Relaxed structures: Fe2Ni

In Fe2Ni, one Ni atom in 9 was replaced by Co, Cu or Pt. All runs used one cell of 27 atoms, in which the atoms and the lattice relaxed.

Co substituting for Ni in Fe2Ni (P-3m1), 1 in 9, spin-polarized, relaxed in PBEsol (VASP):
{"group": "R-3m", "cell": {"a": 11.877, "c": 7.251}, "sites": [["Co", "3a", 0, 0, 0], ["Fe", "18h", 0.11, 0.555, 0.884], ["Fe", "18h", 0.1102, 0.2204, 0.8843], ["Fe", "18h", 0.1108, 0.2215, 0.5501], ["Ni", "6c", 0, 0, 0.3322], ["Ni", "18f", 0, 0.3328, 0]]}

Cu substituting for Ni in Fe2Ni (P-3m1), 1 in 9, spin-polarized, relaxed in PBEsol (VASP):
{"group": "R-3m", "cell": {"a": 11.9, "c": 7.229}, "sites": [["Cu", "3a", 0, 0, 0], ["Fe", "18h", 0.1088, 0.5544, 0.5497], ["Fe", "18h", 0.1107, 0.2213, 0.2156], ["Fe", "18h", 0.1107, 0.5554, 0.2163], ["Ni", "6c", 0, 0, 0.3348], ["Ni", "18f", 0, 0.3344, 0]]}

Pt substituting for Ni in Fe2Ni (P-3m1), 1 in 9, spin-polarized, relaxed in PBEsol (VASP):
{"group": "R-3m", "cell": {"a": 11.952, "c": 7.295}, "sites": [["Fe", "18h", 0.1068, 0.5534, 0.5465], ["Fe", "18h", 0.1105, 0.5553, 0.215], ["Fe", "18h", 0.1106, 0.5553, 0.883], ["Ni", "6c", 0, 0, 0.34], ["Ni", "18f", 0, 0.3341, 0], ["Pt", "3a", 0, 0, 0]]}
